Relaxed structures: In5Ga3As8

In In5Ga3As8, one Ga atom in 6 was replaced by Si, Fe or Cd. All runs used one cell of 32 atoms, in which the atoms and the lattice relaxed.

In5Ga3As8 (P3m1), relaxed in r2SCAN:
{"group": "P3m1", "cell": {"a": 8.386, "c": 6.906}, "sites": [["As", "1b", "1/3", "2/3", 0.1183], ["As", "1c", "2/3", "1/3", 0.6119], ["As", "3d", 0.1594, 0.3187, 0.6157], ["As", "3d", 0.335, 0.1675, 0.1428], ["Ga", "3d", 0.3323, 0.1661, 0.4996], ["In", "1b", "1/3", "2/3", 0.4987], ["In", "1c", "2/3", "1/3", 0.9972], ["In", "3d", 0.1639, 0.3278, 0.9985]]}

In5Ga3As8 (P3m1), relaxed in PBEsol:
{"group": "P3m1", "cell": {"a": 8.364, "c": 6.887}, "sites": [["As", "1a", 0, 0, 0.1186], ["As", "1c", "2/3", "1/3", 0.6116], ["As", "3d", 0.1739, 0.3479, 0.6157], ["As", "3d", 0.501, 0.0019, 0.1427], ["Ga", "3d", 0.0006, 0.5003, 0.5002], ["In", "1a", 0, 0, 0.4994], ["In", "1c", "2/3", "1/3", 0.9962], ["In", "3d", 0.1695, 0.339, 0.9982]]}

In5Ga3As8 (P3m1), relaxed in HSE06:
{"group": "P3m1", "cell": {"a": 8.394, "c": 6.912}, "sites": [["As", "1b", "1/3", "2/3", 0.1187], ["As", "1c", "2/3", "1/3", 0.6125], ["As", "3d", 0.1597, 0.3193, 0.616], ["As", "3d", 0.3349, 0.1674, 0.1417], ["Ga", "3d", 0.3325, 0.1662, 0.4996], ["In", "1b", "1/3", "2/3", 0.499], ["In", "1c", "2/3", "1/3", 0.9976], ["In", "3d", 0.1641, 0.3282, 0.9987]]}

In5Ga3As8 (P3m1), relaxed in r2SCANh:
{"group": "P3m1", "cell": {"a": 8.36, "c": 6.894}, "sites": [["As", "1b", "1/3", "2/3", 0.1186], ["As", "1c", "2/3", "1/3", 0.6123], ["As", "3d", 0.1595, 0.3189, 0.6159], ["As", "3d", 0.335, 0.1675, 0.1426], ["Ga", "3d", 0.3324, 0.1662, 0.4995], ["In", "1b", "1/3", "2/3", 0.4987], ["In", "1c", "2/3", "1/3", 0.9973], ["In", "3d", 0.164, 0.3279, 0.9984]]}

Si substituting for Ga in In5Ga3As8 (P3m1), 1 in 6, relaxed in r2SCAN:
32
Lattice="8.4346 0.029 -0.0064 -4.1922 7.2611 0 -0.0105 -0.006 13.7349" pbc="T T T"
In 0.027 2.372 0.013
In 4.222 2.438 0.024
In -2.124 6.098 0.013
As 2.234 6.13 2.626
As 0.043 2.285 2.68
As 4.189 2.418 2.698
As -2.191 6.156 2.68
Si 2.115 1.221 3.405
Ga 6.335 1.222 3.436
In 0.055 4.873 3.446
Ga 4.225 4.875 3.436
As 2.115 1.221 5.804
As 6.316 1.218 5.891
As 4.213 4.861 5.891
As 0.022 4.853 6.062
In -0.011 2.38 6.854
In 4.223 2.438 6.852
In -2.136 6.061 6.854
In 2.152 6.083 6.917
As -0.005 2.306 9.498
As 4.202 2.426 9.517
As -2.198 6.103 9.498
As 2.199 6.111 9.547
Ga 2.097 1.211 10.272
Ga 6.321 1.232 10.282
In -0.006 4.837 10.307
Ga 4.227 4.859 10.282
As 2.129 1.229 12.74
As 6.319 1.251 12.761
As 4.243 4.847 12.761
As 0.003 4.842 12.947
In 2.157 6.086 13.716

Si substituting for Ga in In5Ga3As8 (P3m1), 1 in 6, relaxed in PBEsol:
32
Lattice="8.4116 0.0236 -0.0049 -4.1853 7.2492 0 -0.0081 -0.0047 13.6716" pbc="T T T"
In 0.028 2.367 0.009
In 4.206 2.429 0.023
In -2.122 6.09 0.009
As 2.225 6.117 2.601
As 0.044 2.287 2.668
As 4.173 2.409 2.687
As -2.183 6.144 2.668
Si 2.11 1.218 3.393
Ga 6.317 1.207 3.424
In 0.058 4.866 3.43
Ga 4.204 4.867 3.424
As 2.113 1.22 5.788
As 6.296 1.209 5.872
As 4.195 4.848 5.872
As 0.02 4.844 6.039
In -0.012 2.376 6.821
In 4.213 2.432 6.828
In -2.133 6.051 6.821
In 2.142 6.069 6.895
As -0.005 2.303 9.456
As 4.192 2.42 9.481
As -2.193 6.094 9.456
As 2.189 6.097 9.515
Ga 2.094 1.209 10.215
Ga 6.304 1.229 10.229
Ga 4.216 4.845 10.229
In -0.011 4.826 10.255
As 2.124 1.227 12.68
As 6.302 1.25 12.705
As 4.233 4.833 12.705
As -0.001 4.832 12.889
In 2.151 6.075 13.635

Si substituting for Ga in In5Ga3As8 (P3m1), 1 in 6, relaxed in HSE06:
32
Lattice="8.4451 0.0258 -0.0063 -4.2002 7.275 0 -0.0103 -0.0059 13.7328" pbc="T T T"
In 0.025 2.38 0.013
In 4.229 2.442 0.028
In -2.127 6.106 0.013
As 2.229 6.137 2.624
As 0.041 2.293 2.679
As 4.197 2.423 2.701
As -2.194 6.164 2.679
Si 2.115 1.221 3.394
Ga 6.342 1.222 3.434
In 0.048 4.878 3.442
Ga 4.229 4.881 3.434
As 2.113 1.22 5.805
As 6.323 1.217 5.898
As 4.216 4.868 5.898
As 0.019 4.861 6.059
In -0.011 2.386 6.846
In 4.224 2.439 6.84
In -2.14 6.072 6.846
In 2.15 6.091 6.909
As -0.003 2.316 9.494
As 4.209 2.43 9.509
As -2.196 6.115 9.494
As 2.199 6.119 9.54
Ga 2.101 1.213 10.278
Ga 6.33 1.232 10.284
In -0.005 4.847 10.304
Ga 4.232 4.866 10.284
As 2.131 1.231 12.754
As 6.326 1.25 12.769
As 4.245 4.854 12.769
As 0.001 4.85 12.944
In 2.156 6.094 13.713

Fe substituting for Ga in In5Ga3As8 (P3m1), 1 in 6, spin-polarized, relaxed in r2SCAN:
32
Lattice="8.3938 0.0126 -0.0005 -4.186 7.2504 0 -0.0008 -0.0005 13.7872" pbc="T T T"
In 0 2.378 0.027
In 4.209 2.43 0.032
In -2.126 6.061 0.027
In 2.141 6.07 0.016
As 0.019 2.282 2.67
As 4.199 2.424 2.689
As -2.201 6.126 2.67
As 2.192 6.099 2.654
Fe 2.118 1.223 3.422
Ga 6.299 1.224 3.438
In -0.009 4.828 3.441
Ga 4.21 4.843 3.438
As 2.113 1.22 5.843
As 6.289 1.229 5.905
As 4.209 4.832 5.905
As 0.007 4.838 6.071
In 0.011 2.374 6.901
In 4.191 2.42 6.91
In -2.125 6.073 6.901
In 2.141 6.07 6.893
As 0.003 2.309 9.545
As -2.185 6.099 9.545
As 2.193 6.1 9.54
As 4.194 2.422 9.571
Ga 6.302 1.212 10.341
Ga 4.201 4.852 10.341
Ga 2.093 1.208 10.359
In 0.004 4.836 10.351
As 2.116 1.222 12.819
As 6.29 1.225 12.805
As 4.206 4.835 12.805
As 0.007 4.837 12.979

Fe substituting for Ga in In5Ga3As8 (P3m1), 1 in 6, spin-polarized, relaxed in PBEsol (doubtful):
32
Lattice="8.3441 0.021 0.0038 -4.1538 7.1947 0 0.0063 0.0036 13.7672" pbc="T T T"
In 0.004 2.351 0.05
In -2.116 6.022 0.05
In 2.134 6.029 0.021
In 4.189 2.418 0.059
As 2.183 6.057 2.649
As 0.075 2.223 2.679
As 4.133 2.386 2.7
As -2.191 6.148 2.679
Fe 2.116 1.222 3.412
Ga 6.259 1.227 3.429
In -0.013 4.789 3.427
Ga 4.192 4.807 3.429
As 2.113 1.22 5.755
As 6.26 1.237 5.896
As 4.201 4.803 5.896
As 0.017 4.806 6.051
In 0.034 2.35 6.901
In 4.159 2.401 6.916
In -2.101 6.049 6.901
In 2.141 6.033 6.886
As 0.009 2.294 9.532
As -2.162 6.056 9.532
As 2.186 6.059 9.525
As 4.174 2.41 9.562
Ga 2.089 1.206 10.347
Ga 6.266 1.212 10.325
In 0.013 4.804 10.345
Ga 4.183 4.821 10.325
As 2.119 1.223 12.801
As 6.261 1.231 12.787
As 4.196 4.807 12.787
As 0.013 4.804 12.97

Fe substituting for Ga in In5Ga3As8 (P3m1), 1 in 6, spin-polarized, relaxed in HSE06 (doubtful: the run may have ended in a false, metastable or unconverged electronic or spin state):
32
Lattice="8.402 0.0056 -0.0014 -4.1962 7.268 0 -0.0023 -0.0013 13.8065" pbc="T T T"
In -0.006 2.389 0.021
In 4.207 2.429 0.022
In -2.13 6.068 0.021
In 2.136 6.079 0.017
As 0.003 2.31 2.661
As 4.21 2.431 2.679
As -2.194 6.116 2.661
As 2.188 6.108 2.657
Fe 2.108 1.217 3.427
Ga 6.307 1.219 3.448
In -0.01 4.84 3.449
Ga 4.209 4.852 3.448
As 2.108 1.217 5.879
As 6.292 1.225 5.923
As 4.207 4.836 5.923
As 0 4.845 6.079
In 0.008 2.381 6.912
In 4.191 2.42 6.922
In -2.13 6.084 6.912
In 2.134 6.077 6.901
As 2.19 6.11 9.548
As 0.003 2.32 9.557
As 4.2 2.425 9.583
As -2.186 6.11 9.557
Ga 2.096 1.21 10.37
Ga 6.309 1.21 10.355
In 0.003 4.847 10.36
Ga 4.203 4.858 10.355
As 2.108 1.217 12.842
As 6.292 1.218 12.827
As 4.201 4.84 12.827
As 0.004 4.848 12.988

Fe substituting for Ga in In5Ga3As8 (P3m1), 1 in 6, spin-polarized, relaxed in r2SCANh:
32
Lattice="8.3712 0.0002 -0.0032 -4.1855 7.2494 0 -0.0052 -0.003 13.7526" pbc="T T T"
In 0.003 2.379 0.018
In 4.195 2.422 0.017
In -2.124 6.063 0.018
In 2.129 6.062 0.011
As 2.179 6.091 2.644
As 0.004 2.296 2.658
As 4.188 2.418 2.671
As -2.195 6.105 2.658
Fe 2.107 1.217 3.423
Ga 6.276 1.209 3.431
In -0.012 4.826 3.436
Ga 4.185 4.831 3.431
As 2.095 1.209 5.857
As 6.265 1.213 5.893
As 4.183 4.82 5.893
As -0.002 4.832 6.058
In -0.002 2.378 6.883
In 4.183 2.415 6.885
In -2.126 6.059 6.883
In 2.125 6.06 6.879
As -0.003 2.307 9.52
As 4.176 2.411 9.541
As -2.189 6.094 9.52
As 2.176 6.089 9.518
Ga 2.08 1.201 10.325
Ga 6.279 1.201 10.312
In -0.008 4.828 10.323
Ga 4.179 4.837 10.312
As 2.102 1.214 12.783
As 6.268 1.211 12.774
As 4.183 4.822 12.774
As -0.005 4.83 12.946

Cd substituting for Ga in In5Ga3As8 (P3m1), 1 in 6, relaxed in r2SCAN:
32
Lattice="8.4294 0.0426 -0.0003 -4.1778 7.2361 0 -0.0005 -0.0003 13.9005" pbc="T T T"
In -0.026 2.385 0.001
In 4.247 2.452 0.011
In -2.125 6.021 0.001
In 2.167 6.075 0.06
As -0.072 2.332 2.614
As 4.306 2.486 2.643
As -2.195 6.008 2.614
As 2.22 6.106 2.705
Ga 6.329 1.283 3.448
Ga 4.276 4.84 3.448
Cd 2.152 1.242 3.48
In -0.004 4.822 3.467
As 6.329 1.272 5.941
As 4.266 4.845 5.941
As 2.14 1.236 6.081
As 0.022 4.837 6.111
In 2.174 6.079 6.915
In 0.01 2.375 7.003
In 4.231 2.443 7.012
In -2.116 6.057 7.003
As -0.007 2.313 9.649
As -2.178 6.074 9.649
As 2.224 6.108 9.578
As 4.228 2.441 9.674
Ga 6.331 1.226 10.429
In 0.041 4.848 10.433
Ga 4.227 4.87 10.429
Ga 2.106 1.216 10.452
As 2.128 1.229 12.93
As 6.319 1.226 12.889
As 4.221 4.859 12.889
As 0.047 4.851 13.057

Cd substituting for Ga in In5Ga3As8 (P3m1), 1 in 6, relaxed in PBEsol:
32
Lattice="8.3961 0.032 0.0005 -4.1703 7.2232 0 0.0008 0.0005 13.8615" pbc="T T T"
In -0.028 2.381 0.003
In 4.23 2.442 0.015
In -2.122 6.009 0.003
In 2.153 6.059 0.07
As -0.063 2.322 2.609
As 4.281 2.472 2.639
As -2.191 6.008 2.609
As 2.202 6.087 2.706
Ga 6.301 1.27 3.44
Ga 4.25 4.822 3.44
Cd 2.142 1.236 3.465
In -0.017 4.806 3.452
As 6.3 1.263 5.926
As 4.244 4.825 5.926
As 2.13 1.23 6.048
As 0.012 4.822 6.09
In 2.159 6.062 6.894
In 0.01 2.369 6.988
In 4.211 2.431 7.001
In -2.113 6.047 6.988
As 2.21 6.091 9.545
As -0.006 2.308 9.622
As 4.21 2.431 9.649
As -2.174 6.064 9.622
Ga 2.101 1.213 10.422
Ga 6.303 1.215 10.395
In 0.037 4.837 10.399
Ga 4.203 4.851 10.395
As 2.119 1.224 12.896
As 6.291 1.213 12.853
As 4.196 4.842 12.853
As 0.043 4.84 13.017

Cd substituting for Ga in In5Ga3As8 (P3m1), 1 in 6, relaxed in HSE06:
32
Lattice="8.4253 0.0223 0.0011 -4.1933 7.263 0 0.0018 0.001 13.9145" pbc="T T T"
In 4.243 2.449 0.009
In 2.152 6.084 0.059
As -0.073 2.344 2.612
As 4.302 2.484 2.641
As -2.199 6.028 2.612
As 2.204 6.115 2.705
Cd 2.144 1.238 3.486
Ga 6.323 1.269 3.46
In -0.019 4.831 3.468
Ga 4.26 4.842 3.46
As 6.321 1.257 5.957
As 4.249 4.845 5.957
As 2.131 1.231 6.089
As 0.006 4.845 6.113
In 2.158 6.088 6.924
In 0.009 2.386 7.012
In 4.224 2.439 7.021
In -2.123 6.078 7.012
As 2.209 6.117 9.587
As -0.007 2.325 9.657
As 4.224 2.439 9.682
As -2.183 6.094 9.657
Ga 6.325 1.214 10.439
In 0.028 4.858 10.443
Ga 4.213 4.871 10.439
Ga 2.102 1.214 10.461
As 2.122 1.225 12.947
As 6.313 1.212 12.908
As 4.206 4.861 12.908
As 0.034 4.861 13.067
In -0.026 2.396 13.913
In -2.131 6.043 13.913
